Relaxed structures: Ti2Ni2Ag

In Ti2Ni2Ag, one Ti atom in 12 was replaced by Zr, Nb or Ta. All runs used one cell of 30 atoms, in which the atoms and the lattice relaxed.

Ti2Ni2Ag (P4/mbm), relaxed in r2SCAN (our DFT code):
{"group": "P4/mbm", "cell": {"a": 6.938, "c": 2.931}, "sites": [["Ag", "2b", 0, 0, 0.5], ["Ni", "4h", 0.1284, 0.3716, 0.5], ["Ti", "4g", 0.1646, 0.6646, 0]]}

Ti2Ni2Ag (P4/mbm), relaxed in PBEsol (our DFT code):
{"group": "P4/mbm", "cell": {"a": 6.865, "c": 2.933}, "sites": [["Ag", "2b", 0, 0, 0.5], ["Ni", "4h", 0.1278, 0.3722, 0.5], ["Ti", "4g", 0.1666, 0.6666, 0]]}

Ti2Ni2Ag (P4/mbm), relaxed in GAM (VASP):
{"group": "P4/mbm", "cell": {"a": 7.086, "c": 2.937}, "sites": [["Ag", "2b", 0, 0, 0.5], ["Ni", "4h", 0.1269, 0.3731, 0.5], ["Ti", "4g", 0.1652, 0.6652, 0]]}

Ti2Ni2Ag (P4/mbm), relaxed in r2SCAN+SOC (our DFT code):
{"group": "P4/mbm", "cell": {"a": 6.935, "c": 2.933}, "sites": [["Ag", "2b", 0, 0, 0.5], ["Ni", "4h", 0.1285, 0.3715, 0.5], ["Ti", "4g", 0.1645, 0.6645, 0]]}

Ti2Ni2Ag (P4/mbm), relaxed in HSE06 (our DFT code):
{"group": "P4/mbm", "cell": {"a": 6.986, "c": 2.887}, "sites": [["Ag", "2b", 0, 0, 0.5], ["Ni", "4h", 0.1287, 0.3713, 0.5], ["Ti", "4g", 0.1625, 0.6625, 0]]}

Zr substituting for Ti in Ti2Ni2Ag (P4/mbm), 1 in 12, relaxed in r2SCAN (our DFT code):
{"group": "Amm2", "cell": {"a": 8.906, "b": 9.806, "c": 9.834}, "sites": [["Ag", "4e", 0.5, 0.2493, 0.7506], ["Ag", "8f", 0.1686, 0.2485, 0.2498], ["Ni", "2b", 0.5, 0, 0.1294], ["Ni", "2b", 0.5, 0, 0.8729], ["Ni", "4c", 0.1611, 0, 0.1286], ["Ni", "4c", 0.1818, 0, 0.8753], ["Ni", "4e", 0.5, 0.1286, 0.4988], ["Ni", "8f", 0.1763, 0.1294, 0.4968], ["Ti", "2a", 0, 0, 0.3376], ["Ti", "4c", 0.3344, 0, 0.3323], ["Ti", "4c", 0.3377, 0, 0.6625], ["Ti", "4d", 0, 0.1658, 0.9979], ["Ti", "8f", 0.3346, 0.164, 0.0031], ["Zr", "2a", 0, 0, 0.6696]]}

Zr substituting for Ti in Ti2Ni2Ag (P4/mbm), 1 in 12, relaxed in PBEsol (our DFT code):
{"group": "Amm2", "cell": {"a": 8.905, "b": 9.705, "c": 9.733}, "sites": [["Ag", "4e", 0.5, 0.2494, 0.7505], ["Ag", "8f", 0.1683, 0.2486, 0.2498], ["Ni", "2b", 0.5, 0, 0.1283], ["Ni", "2b", 0.5, 0, 0.8735], ["Ni", "4c", 0.1599, 0, 0.128], ["Ni", "4c", 0.1803, 0, 0.876], ["Ni", "4e", 0.5, 0.1279, 0.4987], ["Ni", "8f", 0.1779, 0.1286, 0.4971], ["Ti", "2a", 0, 0, 0.3367], ["Ti", "4c", 0.3344, 0, 0.3294], ["Ti", "4c", 0.3379, 0, 0.6656], ["Ti", "4d", 0, 0.1694, 0.9978], ["Ti", "8f", 0.3346, 0.1658, 0.0029], ["Zr", "2a", 0, 0, 0.6705]]}

Zr substituting for Ti in Ti2Ni2Ag (P4/mbm), 1 in 12, relaxed in GAM (VASP):
{"group": "Amm2", "cell": {"a": 8.929, "b": 10.009, "c": 10.037}, "sites": [["Ag", "4e", 0.5, 0.249, 0.7508], ["Ag", "8f", 0.1692, 0.2488, 0.2497], ["Ni", "2b", 0.5, 0, 0.1274], ["Ni", "2b", 0.5, 0, 0.8742], ["Ni", "4c", 0.1642, 0, 0.1276], ["Ni", "4c", 0.1784, 0, 0.8768], ["Ni", "4e", 0.5, 0.1271, 0.4987], ["Ni", "8f", 0.1743, 0.128, 0.4968], ["Ti", "2a", 0, 0, 0.3365], ["Ti", "4c", 0.3346, 0, 0.3322], ["Ti", "4c", 0.3374, 0, 0.6638], ["Ti", "4d", 0, 0.166, 0.9984], ["Ti", "8f", 0.3347, 0.1649, 0.0025], ["Zr", "2a", 0, 0, 0.6691]]}

Zr substituting for Ti in Ti2Ni2Ag (P4/mbm), 1 in 12, relaxed in r2SCAN+SOC (our DFT code):
{"group": "Amm2", "cell": {"a": 8.915, "b": 9.801, "c": 9.828}, "sites": [["Ag", "4e", 0.5, 0.2493, 0.7506], ["Ag", "8f", 0.1686, 0.2485, 0.2498], ["Ni", "2b", 0.5, 0, 0.1294], ["Ni", "2b", 0.5, 0, 0.8729], ["Ni", "4c", 0.1611, 0, 0.1285], ["Ni", "4c", 0.1821, 0, 0.8752], ["Ni", "4e", 0.5, 0.1286, 0.4988], ["Ni", "8f", 0.1762, 0.1294, 0.4968], ["Ti", "2a", 0, 0, 0.3376], ["Ti", "4c", 0.3344, 0, 0.3322], ["Ti", "4c", 0.3377, 0, 0.6626], ["Ti", "4d", 0, 0.1659, 0.9979], ["Ti", "8f", 0.3347, 0.1641, 0.0031], ["Zr", "2a", 0, 0, 0.6698]]}

Zr substituting for Ti in Ti2Ni2Ag (P4/mbm), 1 in 12, relaxed in HSE06 (our DFT code):
{"group": "Amm2", "cell": {"a": 8.826, "b": 9.854, "c": 9.874}, "sites": [["Ag", "4e", 0.5, 0.2494, 0.7503], ["Ag", "8f", 0.1686, 0.2483, 0.2499], ["Ni", "2b", 0.5, 0, 0.1304], ["Ni", "2b", 0.5, 0, 0.8729], ["Ni", "4c", 0.1637, 0, 0.1286], ["Ni", "4c", 0.1848, 0, 0.8743], ["Ni", "4e", 0.5, 0.1289, 0.4991], ["Ni", "8f", 0.1722, 0.1299, 0.4969], ["Ti", "2a", 0, 0, 0.338], ["Ti", "4c", 0.3341, 0, 0.3352], ["Ti", "4c", 0.3376, 0, 0.6589], ["Ti", "4d", 0, 0.1612, 0.9981], ["Ti", "8f", 0.3347, 0.1627, 0.0031], ["Zr", "2a", 0, 0, 0.6703]]}

Nb substituting for Ti in Ti2Ni2Ag (P4/mbm), 1 in 12, relaxed in r2SCAN (our DFT code):
{"group": "Amm2", "cell": {"a": 8.858, "b": 9.802, "c": 9.792}, "sites": [["Ag", "4e", 0.5, 0.2498, 0.7502], ["Ag", "8f", 0.1671, 0.2485, 0.2502], ["Nb", "2a", 0, 0, 0.6749], ["Ni", "2b", 0.5, 0, 0.1291], ["Ni", "2b", 0.5, 0, 0.8723], ["Ni", "4c", 0.1719, 0, 0.127], ["Ni", "4c", 0.1838, 0, 0.872], ["Ni", "4e", 0.5, 0.1279, 0.4996], ["Ni", "8f", 0.1602, 0.1283, 0.4996], ["Ti", "2a", 0, 0, 0.33], ["Ti", "4c", 0.3329, 0, 0.3358], ["Ti", "4c", 0.3352, 0, 0.6616], ["Ti", "4d", 0, 0.1599, 0.9982], ["Ti", "8f", 0.3343, 0.1676, 0.0015]]}

Nb substituting for Ti in Ti2Ni2Ag (P4/mbm), 1 in 12, relaxed in PBEsol (our DFT code):
{"group": "Amm2", "cell": {"a": 8.85, "b": 9.708, "c": 9.697}, "sites": [["Ag", "4e", 0.5, 0.2498, 0.7501], ["Ag", "8f", 0.167, 0.2488, 0.2501], ["Nb", "2a", 0, 0, 0.679], ["Ni", "2b", 0.5, 0, 0.1284], ["Ni", "2b", 0.5, 0, 0.8728], ["Ni", "4c", 0.1758, 0, 0.1266], ["Ni", "4c", 0.1869, 0, 0.873], ["Ni", "4e", 0.5, 0.1271, 0.4995], ["Ni", "8f", 0.1577, 0.1278, 0.4994], ["Ti", "2a", 0, 0, 0.3257], ["Ti", "4c", 0.3328, 0, 0.3349], ["Ti", "4c", 0.3348, 0, 0.6625], ["Ti", "4d", 0, 0.1597, 0.9984], ["Ti", "8f", 0.3344, 0.1709, 0.0015]]}

Nb substituting for Ti in Ti2Ni2Ag (P4/mbm), 1 in 12, relaxed in GAM (VASP):
{"group": "Amm2", "cell": {"a": 8.837, "b": 10.011, "c": 10.025}, "sites": [["Ag", "4e", 0.5, 0.2497, 0.7504], ["Ag", "8f", 0.1673, 0.2497, 0.2497], ["Nb", "2a", 0, 0, 0.6678], ["Ni", "2b", 0.5, 0, 0.1271], ["Ni", "2b", 0.5, 0, 0.8741], ["Ni", "4c", 0.1666, 0, 0.1269], ["Ni", "4c", 0.1718, 0, 0.8751], ["Ni", "4e", 0.5, 0.1268, 0.4997], ["Ni", "8f", 0.1677, 0.1269, 0.4986], ["Ti", "2a", 0, 0, 0.3338], ["Ti", "4c", 0.3338, 0, 0.3336], ["Ti", "4c", 0.3342, 0, 0.6651], ["Ti", "4d", 0, 0.1652, 0.9992], ["Ti", "8f", 0.334, 0.1659, 0.001]]}

Nb substituting for Ti in Ti2Ni2Ag (P4/mbm), 1 in 12, relaxed in r2SCAN+SOC (our DFT code):
{"group": "Amm2", "cell": {"a": 8.865, "b": 9.798, "c": 9.787}, "sites": [["Ag", "4e", 0.5, 0.2498, 0.7502], ["Ag", "8f", 0.1671, 0.2485, 0.2502], ["Nb", "2a", 0, 0, 0.6753], ["Ni", "2b", 0.5, 0, 0.1291], ["Ni", "2b", 0.5, 0, 0.8723], ["Ni", "4c", 0.1724, 0, 0.127], ["Ni", "4c", 0.1844, 0, 0.8719], ["Ni", "4e", 0.5, 0.1279, 0.4996], ["Ni", "8f", 0.1598, 0.1283, 0.4996], ["Ti", "2a", 0, 0, 0.3296], ["Ti", "4c", 0.3329, 0, 0.3358], ["Ti", "4c", 0.3352, 0, 0.6614], ["Ti", "4d", 0, 0.1597, 0.9982], ["Ti", "8f", 0.3343, 0.1679, 0.0016]]}

Nb substituting for Ti in Ti2Ni2Ag (P4/mbm), 1 in 12, relaxed in HSE06 (our DFT code):
{"group": "Amm2", "cell": {"a": 8.767, "b": 9.851, "c": 9.84}, "sites": [["Ag", "4e", 0.5, 0.2499, 0.2499], ["Ag", "8f", 0.167, 0.2481, 0.2501], ["Nb", "2a", 0, 0, 0.6717], ["Ni", "2b", 0.5, 0, 0.1297], ["Ni", "2b", 0.5, 0, 0.8724], ["Ni", "4c", 0.1682, 0, 0.1273], ["Ni", "4c", 0.1811, 0, 0.8713], ["Ni", "4e", 0.5, 0.1285, 0.5002], ["Ni", "8f", 0.1625, 0.1285, 0.4996], ["Ti", "2a", 0, 0, 0.3345], ["Ti", "4c", 0.333, 0, 0.3369], ["Ti", "4c", 0.3352, 0, 0.6601], ["Ti", "4d", 0, 0.1594, 0.998], ["Ti", "8f", 0.3341, 0.1643, 0.0015]]}

Ta substituting for Ti in Ti2Ni2Ag (P4/mbm), 1 in 12, relaxed in r2SCAN (our DFT code):
{"group": "Amm2", "cell": {"a": 8.852, "b": 9.806, "c": 9.793}, "sites": [["Ag", "4e", 0.5, 0.2498, 0.7502], ["Ag", "8f", 0.1671, 0.2489, 0.2502], ["Ni", "2b", 0.5, 0, 0.129], ["Ni", "2b", 0.5, 0, 0.8723], ["Ni", "4c", 0.1702, 0, 0.1274], ["Ni", "4c", 0.1794, 0, 0.8718], ["Ni", "4e", 0.5, 0.1281, 0.4997], ["Ni", "8f", 0.1617, 0.1283, 0.4997], ["Ta", "2a", 0, 0, 0.6713], ["Ti", "2a", 0, 0, 0.3316], ["Ti", "4c", 0.3332, 0, 0.3354], ["Ti", "4c", 0.3351, 0, 0.6623], ["Ti", "4d", 0, 0.1609, 0.9983], ["Ti", "8f", 0.3342, 0.1667, 0.0014]]}

Ta substituting for Ti in Ti2Ni2Ag (P4/mbm), 1 in 12, relaxed in PBEsol (our DFT code):
{"group": "Amm2", "cell": {"a": 8.855, "b": 9.707, "c": 9.693}, "sites": [["Ag", "4e", 0.5, 0.2497, 0.7502], ["Ag", "8f", 0.1669, 0.2491, 0.2502], ["Ni", "2b", 0.5, 0, 0.1284], ["Ni", "2b", 0.5, 0, 0.8729], ["Ni", "4c", 0.1744, 0, 0.1267], ["Ni", "4c", 0.1848, 0, 0.8729], ["Ni", "4e", 0.5, 0.1271, 0.4995], ["Ni", "8f", 0.1587, 0.1278, 0.4996], ["Ta", "2a", 0, 0, 0.6768], ["Ti", "2a", 0, 0, 0.3269], ["Ti", "4c", 0.3329, 0, 0.3344], ["Ti", "4c", 0.3348, 0, 0.663], ["Ti", "4d", 0, 0.1604, 0.998], ["Ti", "8f", 0.3344, 0.1704, 0.0016]]}

Ta substituting for Ti in Ti2Ni2Ag (P4/mbm), 1 in 12, relaxed in GAM (VASP):
{"group": "Amm2", "cell": {"a": 8.862, "b": 9.997, "c": 10.002}, "sites": [["Ag", "4e", 0.5, 0.2497, 0.7503], ["Ag", "8f", 0.1672, 0.25, 0.7498], ["Ni", "2b", 0.5, 0, 0.127], ["Ni", "2b", 0.5, 0, 0.8739], ["Ni", "4c", 0.1642, 0, 0.127], ["Ni", "4c", 0.1681, 0, 0.8744], ["Ni", "4e", 0.5, 0.1269, 0.4998], ["Ni", "8f", 0.1702, 0.1267, 0.4991], ["Ta", "2a", 0, 0, 0.6646], ["Ti", "2a", 0, 0, 0.3362], ["Ti", "4c", 0.334, 0, 0.3327], ["Ti", "4c", 0.3341, 0, 0.6661], ["Ti", "4d", 0, 0.1671, 0.9993], ["Ti", "8f", 0.3338, 0.1649, 0.0009]]}

Ta substituting for Ti in Ti2Ni2Ag (P4/mbm), 1 in 12, relaxed in r2SCAN+SOC (our DFT code):
{"group": "Amm2", "cell": {"a": 8.859, "b": 9.8, "c": 9.787}, "sites": [["Ag", "4e", 0.5, 0.2498, 0.7502], ["Ag", "8f", 0.1671, 0.2489, 0.2502], ["Ni", "2b", 0.5, 0, 0.129], ["Ni", "2b", 0.5, 0, 0.8723], ["Ni", "4c", 0.1705, 0, 0.1273], ["Ni", "4c", 0.1796, 0, 0.8718], ["Ni", "4e", 0.5, 0.128, 0.4997], ["Ni", "8f", 0.1615, 0.1283, 0.4998], ["Ta", "2a", 0, 0, 0.6715], ["Ti", "2a", 0, 0, 0.3314], ["Ti", "4c", 0.3331, 0, 0.3354], ["Ti", "4c", 0.335, 0, 0.6623], ["Ti", "4d", 0, 0.1608, 0.9983], ["Ti", "8f", 0.3342, 0.1669, 0.0014]]}

Ta substituting for Ti in Ti2Ni2Ag (P4/mbm), 1 in 12, relaxed in HSE06 (our DFT code):
{"group": "Amm2", "cell": {"a": 8.753, "b": 9.861, "c": 9.85}, "sites": [["Ag", "4e", 0.5, 0.2499, 0.25], ["Ag", "8f", 0.1672, 0.2487, 0.2502], ["Ni", "2b", 0.5, 0, 0.1294], ["Ni", "2b", 0.5, 0, 0.8722], ["Ni", "4c", 0.1673, 0, 0.1278], ["Ni", "4c", 0.1755, 0, 0.8715], ["Ni", "4e", 0.5, 0.1287, 0.5002], ["Ni", "8f", 0.1646, 0.1285, 0.4996], ["Ta", "2a", 0, 0, 0.6671], ["Ti", "2a", 0, 0, 0.3356], ["Ti", "4c", 0.3335, 0, 0.3367], ["Ti", "4c", 0.3353, 0, 0.661], ["Ti", "4d", 0, 0.1605, 0.9988], ["Ti", "8f", 0.3341, 0.1633, 0.0011]]}
